Trigonal Ni2Ga2Sn from first principles

Ni2Ga2Sn was derived from Au2Ga2Sn (P-3m1) by replacing Au by Ni.

How was it computed?
We optimised the atoms and lattice with plane-wave r2SCAN in our DFT code, keeping the symmetry. For comparison we relaxed it with the hybrid HSE06 (our DFT code).

Computing times, on virtual CPUs of a shared AMD EPYC server
Method | k-points | One run
r2SCAN (our DFT code) | 10×10×5 | 34 s on 1 CPU
SCAN+rVV10 (VASP) | 10×10×5 | not given
r2SCAN+rVV10 (our DFT code) | 10×10×5 | 49 s on 2 CPUs
HSE06 (our DFT code) | 8×8×4 | 54 s on 2 CPUs
One run is the wall time to compute the 5-atom cell from scratch, at fixed geometry with those k-points, plus any analysis of its bands, orbitals and charges, which differs between methods.

The cell's proportions changed by 34% as it relaxed. The properties listed below are for a state with no moment on Ni. The plasma energy is the unscreened one, from the bands' slopes on the Fermi surface, which was sampled on a fine grid of its own, and not on the k-mesh. It is not the plasmon's energy, which is shifted by transitions between bands. Among metals that have been measured, Drude fits to optical data mostly come within 10% of such values for simple and noble metals. They are up to about 40% lower for transition metals and their compounds, and lower still for strongly correlated ones. The mean over directions is a root mean square. The resistivity is only the part that phonons cause in a perfect, ordered crystal, by the Boltzmann equation with harmonic phonons and no thermal expansion. In tests, half of 74 compounds measured 1.1 to 2 times r2SCAN's value, or 1.2 to 2.1 times PBEsol's, in part from their defects. A quarter measured more, carbides often several times as much, and a few about a third less than was computed. The mean over directions is the inverse of the mean conductivity, and is near a polycrystal's value. HSE06 tends to make a metal's bands too wide and its moments too large, so a GGA is often nearer to measurement.

Where are the atoms?
The crystal is trigonal (P-3m1). Its primitive cell in POSCAR format:
Ni2Ga2Sn
1.0
4.2331 0 0
-2.1165 3.6659 0
0 0 4.8884
Ga Sn Ni
2 1 2
Direct
0.3333 0.6667 0.6344
0.6667 0.3333 0.3656
0 0 0
0.3333 0.6667 0.1479
0.6667 0.3333 0.8521

What is known of its stability?
At 0 K, r2SCAN finds no imaginary vibration in a supercell of 240 atoms.

What does the calculation predict?
Method | Formation energy (eV/atom) | Volume per atom (Å³) | Resistivity from phonons at 300 K (mean over directions), in μΩ cm | Drude plasma energy (mean over directions), in eV
r2SCAN | −0.242 | 15.17 | 11.3 | 5.19
HSE06 | −0.330 | 15.21 | n/a | n/a

It has no band gap in r2SCAN. It has none in HSE06 either.